Relaxed structures: Sr2MnO3Cl

In Sr2MnO3Cl, the spins of the Mn atoms were started parallel, alternating in sign from one plane of Mn to the next, or absent. The atoms, the lattice and the sizes of the moments relaxed in each state.

Sr2MnO3Cl (P4/nmm), spins ferromagnetic, relaxed in PBEsol (VASP):
{"group": "P4/nmm", "origin": 2, "cell": {"a": 3.862, "c": 14.397}, "sites": [["Cl", "2c", 0.25, 0.25, 0.5749], ["Mn", "2c", 0.25, 0.25, 0.7899], ["O", "2c", 0.25, 0.25, 0.9246], ["O", "4f", 0.25, 0.75, 0.2293], ["Sr", "2c", 0.25, 0.25, 0.0942], ["Sr", "2c", 0.25, 0.25, 0.3432]]}

Sr2MnO3Cl (P4/nmm), spins ferromagnetic, relaxed in LDA (SIESTA):
{"group": "P4/nmm", "origin": 2, "cell": {"a": 3.824, "c": 14.118}, "sites": [["Cl", "2c", 0.25, 0.25, 0.572], ["Mn", "2c", 0.25, 0.25, 0.7881], ["O", "2c", 0.25, 0.25, 0.9238], ["O", "4f", 0.25, 0.75, 0.2309], ["Sr", "2c", 0.25, 0.25, 0.0953], ["Sr", "2c", 0.25, 0.25, 0.3459]]}

Sr2MnO3Cl (P4/nmm), spins alternating (100) planes, relaxed in PBEsol (VASP):
{"group": "P4/nmm", "origin": 2, "cell": {"a": 3.863, "c": 14.388}, "sites": [["Cl", "2c", 0.25, 0.25, 0.425], ["Mn", "2c", 0.25, 0.25, 0.2102], ["O", "2c", 0.25, 0.25, 0.0754], ["O", "4f", 0.25, 0.75, 0.2292], ["Sr", "2c", 0.25, 0.25, 0.6568], ["Sr", "2c", 0.25, 0.25, 0.9059]]}

Sr2MnO3Cl (P4/nmm), spins alternating (100) planes, relaxed in LDA (SIESTA):
{"group": "P4/nmm", "origin": 2, "cell": {"a": 3.825, "c": 14.112}, "sites": [["Cl", "2c", 0.25, 0.25, 0.4278], ["Mn", "2c", 0.25, 0.25, 0.212], ["O", "2c", 0.25, 0.25, 0.0762], ["O", "4f", 0.25, 0.75, 0.2308], ["Sr", "2c", 0.25, 0.25, 0.6542], ["Sr", "2c", 0.25, 0.25, 0.9048]]}

Sr2MnO3Cl (P4/nmm), no spin, relaxed in PBEsol (VASP):
{"group": "P4/nmm", "origin": 2, "cell": {"a": 3.787, "c": 14.397}, "sites": [["Cl", "2c", 0.25, 0.25, 0.5789], ["Mn", "2c", 0.25, 0.25, 0.7907], ["O", "2c", 0.25, 0.25, 0.9229], ["O", "4f", 0.25, 0.75, 0.2235], ["Sr", "2c", 0.25, 0.25, 0.0923], ["Sr", "2c", 0.25, 0.25, 0.3375]]}

Sr2MnO3Cl (P4/nmm), no spin, relaxed in LDA (SIESTA):
{"group": "P4/nmm", "origin": 2, "cell": {"a": 3.751, "c": 14.087}, "sites": [["Cl", "2c", 0.25, 0.25, 0.5739], ["Mn", "2c", 0.25, 0.25, 0.7881], ["O", "2c", 0.25, 0.25, 0.9221], ["O", "4f", 0.25, 0.75, 0.2263], ["Sr", "2c", 0.25, 0.25, 0.0932], ["Sr", "2c", 0.25, 0.25, 0.342]]}
